Relaxed structures: Ti5Nb3C2N6

One point defect at a time was put into Ti5Nb3C2N6: C vacancy (next to 4 Nb and 2 Ti); Nb vacancy (next to 1 C and 5 N). The perfect cell has 32 atoms. Its lattice was held, and the atoms relaxed.

Ti5Nb3C2N6 (Pm), relaxed in r2SCAN:
{"group": "Pm", "cell": {"a": 5.316, "b": 3.051, "c": 10.143, "beta": 100.15}, "sites": [["C", "1b", 0.3642, 0.5, 0.1293], ["C", "1b", 0.6261, 0.5, 0.8736], ["N", "1a", 0.1226, 0, 0.8716], ["N", "1a", 0.3655, 0, 0.6211], ["N", "1a", 0.623, 0, 0.3821], ["N", "1a", 0.8868, 0, 0.1243], ["N", "1b", 0.1293, 0.5, 0.3787], ["N", "1b", 0.8818, 0.5, 0.6179], ["Nb", "1a", 0.4995, 0, 0.001], ["Nb", "1a", 0.741, 0, 0.7474], ["Nb", "1b", 0.7428, 0.5, 0.2497], ["Ti", "1a", 0.0069, 0, 0.5014], ["Ti", "1a", 0.254, 0, 0.2513], ["Ti", "1b", 0.0057, 0.5, 0.0028], ["Ti", "1b", 0.2526, 0.5, 0.7468], ["Ti", "1b", 0.4984, 0.5, 0.501]]}

Ti5Nb3C2N6 (Pm), relaxed in PBEsol:
{"group": "Pm", "cell": {"a": 5.274, "b": 3.032, "c": 10.075, "beta": 100.14}, "sites": [["C", "1a", 0.3648, 0, 0.1295], ["C", "1a", 0.6256, 0, 0.8735], ["N", "1a", 0.1304, 0, 0.3788], ["N", "1a", 0.8814, 0, 0.6178], ["N", "1b", 0.1232, 0.5, 0.8721], ["N", "1b", 0.3665, 0.5, 0.6216], ["N", "1b", 0.6223, 0.5, 0.3816], ["N", "1b", 0.8859, 0.5, 0.1242], ["Nb", "1a", 0.7461, 0, 0.2511], ["Nb", "1b", 0.4986, 0.5, 0.0008], ["Nb", "1b", 0.7445, 0.5, 0.747], ["Ti", "1a", 0.0034, 0, 0.0018], ["Ti", "1a", 0.2518, 0, 0.7468], ["Ti", "1a", 0.4979, 0, 0.5007], ["Ti", "1b", 0.0052, 0.5, 0.5006], ["Ti", "1b", 0.2525, 0.5, 0.2522]]}

A neutral C vacancy (next to 4 Nb and 2 Ti) in Ti5Nb3C2N6 (Pm), 32-atom cell, relaxed in r2SCAN:
31
Lattice="0 6.1022 0 5.3162 -3.0511 -0.0042 -3.5361 0 -9.981" pbc="T T T"
N 0.898 -1.528 -8.71
N 0.898 1.528 -8.71
C -1.777 3.051 -8.721
Ti -0.023 3.051 -7.479
Nb 2.665 -1.504 -7.439
Ti 0.055 0 -7.423
Nb 2.665 1.504 -7.439
N 1.736 0 -6.199
N -0.839 1.523 -6.216
N 1.729 3.051 -6.184
N -0.839 4.579 -6.216
Ti -1.75 0 -5.003
Ti 0.861 1.54 -5.015
Ti -1.757 3.051 -5.029
Ti 0.861 4.563 -5.015
N 2.686 -1.527 -3.812
N -0.008 0 -3.788
N 2.686 1.527 -3.812
N -0.016 3.051 -3.783
Ti 4.421 -1.514 -2.501
Nb 1.806 0 -2.485
Ti 4.421 1.514 -2.501
Nb 1.793 3.051 -2.48
C 3.607 0 -1.283
C 3.601 3.051 -1.262
N 0.822 1.516 -1.226
N 0.822 4.586 -1.226
Ti 5.3 0 -0.021
Nb 2.684 1.548 -0.033
Ti 5.264 3.051 -0.048
Nb 2.684 4.554 -0.033

A neutral C vacancy (next to 4 Nb and 2 Ti) in Ti5Nb3C2N6 (Pm), 32-atom cell, relaxed in PBEsol:
31
Lattice="0 6.0649 0 5.2742 -3.0325 -0.0043 -3.508 0 -9.9143" pbc="T T T"
N 0.889 -1.519 -8.656
N 0.889 1.519 -8.656
C -1.76 3.032 -8.661
Nb 2.632 -1.49 -7.383
Ti 0.063 0 -7.368
Nb 2.632 1.49 -7.383
Ti -0.016 3.032 -7.428
N 1.726 0 -6.156
N -0.837 1.512 -6.18
N -0.837 4.553 -6.18
N 1.72 3.032 -6.145
Ti -1.735 0 -4.971
Ti 0.858 1.528 -4.979
Ti -1.741 3.032 -4.992
Ti 0.858 4.537 -4.979
N 2.666 -1.518 -3.782
N -0.011 0 -3.763
N 2.666 1.518 -3.782
N -0.019 3.032 -3.759
Nb 1.779 0 -2.477
Ti -0.878 1.526 -2.487
Nb 1.768 3.032 -2.472
Ti -0.878 4.539 -2.487
C 3.574 0 -1.275
C 3.57 3.032 -1.256
N 0.821 1.507 -1.215
N 0.821 4.557 -1.215
Ti 5.263 0 -0.013
Nb 2.664 1.539 -0.032
Ti 5.225 3.032 -0.047
Nb 2.664 4.526 -0.032

A neutral Nb vacancy (next to 1 C and 5 N) in Ti5Nb3C2N6 (Pm), 32-atom cell, relaxed in r2SCAN:
31
Lattice="0 6.1022 0 5.3162 -3.0511 -0.0042 -3.5361 0 -9.981" pbc="T T T"
Ti 1.772 3.051 -9.903
N 0.885 -1.513 -8.721
C -1.756 0 -8.731
N 0.885 1.513 -8.721
C -1.774 3.051 -8.733
Ti -0.027 0 -7.461
Nb -2.635 1.533 -7.48
Ti -0.022 3.051 -7.451
Nb -2.635 4.569 -7.48
N 1.715 0 -6.164
N -0.842 1.509 -6.195
N 1.733 3.051 -6.164
N -0.842 4.593 -6.195
Ti -1.747 3.051 -5.075
Ti 0.886 1.574 -4.926
Ti 3.495 3.051 -4.908
Ti 0.886 4.528 -4.926
N 2.698 -1.472 -3.826
N -0.019 0 -3.772
N 2.698 1.472 -3.826
N -0.065 3.051 -3.839
Nb 1.82 0 -2.553
Ti -0.858 1.513 -2.483
Ti -0.858 4.589 -2.483
C 3.608 0 -1.31
C 3.622 3.051 -1.277
N 0.823 1.47 -1.221
N 0.823 4.632 -1.221
Nb 2.639 1.548 -0.064
Ti 0.04 3.051 -0.097
Nb 2.639 4.554 -0.064

A neutral Nb vacancy (next to 1 C and 5 N) in Ti5Nb3C2N6 (Pm), 32-atom cell, relaxed in PBEsol:
31
Lattice="0 6.0649 0 5.2742 -3.0325 -0.0043 -3.508 0 -9.9143" pbc="T T T"
Ti 1.754 3.032 -9.846
N 0.879 -1.502 -8.668
C -1.743 0 -8.673
N 0.879 1.502 -8.668
C -1.758 3.032 -8.671
Ti -0.015 0 -7.411
Nb -2.625 1.518 -7.417
Ti -0.01 3.032 -7.403
Nb -2.625 4.547 -7.417
N -0.837 1.501 -6.156
N -0.837 4.564 -6.156
N 1.703 0 -6.121
N 1.719 3.032 -6.122
Ti -1.737 3.032 -5.034
Ti 0.88 1.562 -4.898
Ti 3.472 3.032 -4.884
Ti 0.88 4.502 -4.898
N 2.675 -1.471 -3.791
N 2.675 1.471 -3.791
N -0.059 3.032 -3.799
N -0.019 0 -3.749
Nb 1.794 0 -2.53
Ti -0.849 1.509 -2.48
Ti -0.849 4.555 -2.48
C 3.579 0 -1.301
C 3.585 3.032 -1.278
N 0.822 1.468 -1.22
N 0.822 4.597 -1.22
Nb 2.624 1.535 -0.062
Ti 0.036 3.032 -0.085
Nb 2.624 4.53 -0.062
